Relaxed structures: Hg2ZnTe3

A uniaxial stress strained Hg2ZnTe3 along [001]. Positive strain is tensile. Indices refer to the conventional cell of the ordered crystal (C2). The atoms and the rest of the lattice relaxed, so that the only stress is the imposed one.

Hg2ZnTe3 (C2), -0.5% uniaxial strain along [001], relaxed in PBEsol (VASP):
{"group": "C2", "cell": {"a": 7.46, "b": 4.581, "c": 9.999, "beta": 92.38}, "sites": [["Hg", "4c", 0.1759, 0.8163, 0.6715], ["Te", "2b", 0, 0.4374, 0.5], ["Te", "4c", 0.2389, 0.7503, 0.1501], ["Zn", "2a", 0, 0.4296, 0]]}

Hg2ZnTe3 (C2), +0.5% uniaxial strain along [001], relaxed in PBEsol (VASP):
{"group": "C2", "cell": {"a": 7.438, "b": 4.562, "c": 10.099, "beta": 92.52}, "sites": [["Hg", "4c", 0.1756, 0.8173, 0.6714], ["Te", "2b", 0, 0.4381, 0.5], ["Te", "4c", 0.2391, 0.7495, 0.1497], ["Zn", "2a", 0, 0.4282, 0]]}

Hg2ZnTe3 (C2), +1% uniaxial strain along [001], relaxed in PBEsol (VASP):
{"group": "C2", "cell": {"a": 7.427, "b": 4.553, "c": 10.149, "beta": 92.6}, "sites": [["Hg", "4c", 0.1754, 0.818, 0.6714], ["Te", "2b", 0, 0.4385, 0.5], ["Te", "4c", 0.2392, 0.7491, 0.1495], ["Zn", "2a", 0, 0.4274, 0]]}

Hg2ZnTe3 (C2), +1% uniaxial strain along [001], other dimensions held, relaxed in PBEsol (VASP):
{"group": "C2", "cell": {"a": 7.45, "b": 4.571, "c": 10.149, "beta": 92.45}, "sites": [["Hg", "4c", 0.1752, 0.8181, 0.6714], ["Te", "2b", 0, 0.4409, 0.5], ["Te", "4c", 0.2395, 0.7476, 0.1495], ["Zn", "2a", 0, 0.4277, 0]]}
